Relaxed structures: PuBi

In PuBi, one Pu atom in 16 was replaced by Y, La or W. All runs used one cell of 32 atoms, in which the atoms and the lattice relaxed.

PuBi (Fm-3m), spin-polarized, relaxed in PBEsol:
{"group": "Fm-3m", "cell": {"a": 6.304}, "sites": [["Bi", "4b", 0, 0, 0.5], ["Pu", "4a", 0, 0, 0]]}

Y substituting for Pu in PuBi (Fm-3m), 1 in 16, spin-polarized, relaxed in PBEsol:
{"group": "Im-3m", "cell": {"a": 12.602}, "sites": [["Bi", "8c", 0.25, 0.25, 0.25], ["Bi", "12d", 0, 0.25, 0.5], ["Bi", "12e", 0, 0, 0.2497], ["Pu", "6b", 0, 0, 0.5], ["Pu", "24h", 0, 0.2499, 0.2499], ["Y", "2a", 0, 0, 0]]}

La substituting for Pu in PuBi (Fm-3m), 1 in 16, spin-polarized, relaxed in PBEsol:
{"group": "Im-3m", "cell": {"a": 12.644}, "sites": [["Bi", "8c", 0.25, 0.25, 0.25], ["Bi", "12d", 0, 0.25, 0.5], ["Bi", "12e", 0, 0, 0.2543], ["La", "2a", 0, 0, 0], ["Pu", "6b", 0, 0, 0.5], ["Pu", "24h", 0, 0.2504, 0.2504]]}

W substituting for Pu in PuBi (Fm-3m), 1 in 16, spin-polarized, relaxed in PBEsol:
{"group": "Im-3m", "cell": {"a": 12.527}, "sites": [["Bi", "8c", 0.25, 0.25, 0.25], ["Bi", "12d", 0, 0.25, 0.5], ["Bi", "12e", 0, 0, 0.2343], ["Pu", "6b", 0, 0, 0.5], ["Pu", "24h", 0, 0.2496, 0.2496], ["W", "2a", 0, 0, 0]]}
